LiBiBr4 (C2/m)

LiBiBr4 was derived from LiBiI4 (C2/m; itself made from PbI2 by substitution) by replacing I by Br.

How was it computed?
PBE+D3(BJ): plane-wave DFT (VASP), gave the structure
G0W0@PBE: many-body GW (ABINIT), at the PBE+D3(BJ) geometry
MACE-MPA-0+D3(BJ): machine-learned potential, relaxed for itself

Computing times, on virtual CPUs of a shared server
Method | k-points | One run
PBE+D3(BJ) (VASP) | 6×6×4 | not given
r2SCAN+D3(BJ) (GPAW) | 6×6×4 | 4.9 min on 4 CPUs
HSE06@PBE (GPAW) | 4×4×2 | 2 min on 2 CPUs
G0W0@PBE (ABINIT) | 3×3×2 | not given
MACE-MPA-0+D3(BJ) | n/a | under 1 s on 1 CPU
One run is the wall time to compute the 6-atom cell from scratch, at fixed geometry with those k-points, plus any analysis of its bands, orbitals and charges, which differs between methods.

The G0W0@PBE gap is rough, as its k-mesh is coarse. Spin-orbit coupling is left out of the properties listed below, though the crystal holds Bi. The formation energy's elemental references include the Br2 molecule. In PBE+D3(BJ), the conduction edge lies off the points of symmetry and was only roughly located, which at times puts the electron mass 10% or more off. In PBE+D3(BJ), the valence edge lies off the points of symmetry and was only roughly located, which at times puts the hole mass 10% or more off.

Where are the atoms?
Monoclinic, C2/m (No. 12), with a = 12.838 Å, b = 4.048 Å, c = 6.931 Å, β = 98.8°
Li 2b (0, 1/2, 0)
Br 4i (0.1197, 0, 0.880), 4i (0.6327, 0, 0.361)
Bi 2c (0, 0, 1/2)

What is known of its stability?
At 0 K, PBE+D3(BJ) finds no imaginary vibration at the zone centre.

What does the calculation predict?
Property | Method and value
Band gap (eV) | PBE+D3(BJ) gives 2.42, G0W0@PBE gives 3.65
Formation energy (eV/atom) | PBE+D3(BJ) gives −1.221, MACE-MPA-0+D3(BJ) gives −1.293
Volume per atom (Å³) | PBE+D3(BJ) gives 29.66, MACE-MPA-0+D3(BJ) gives 29.86
Bulk modulus (GPa) | PBE+D3(BJ) gives 15, MACE-MPA-0+D3(BJ) gives 13
Harmonic-mean electron mass (m_e) | PBE+D3(BJ) gives 0.557
Harmonic-mean hole mass (m_e) | PBE+D3(BJ) gives 1.14

In PBE+D3(BJ) the gap is indirect; the valence edge is mainly Br p; the conduction edge is mainly Bi p and Br p.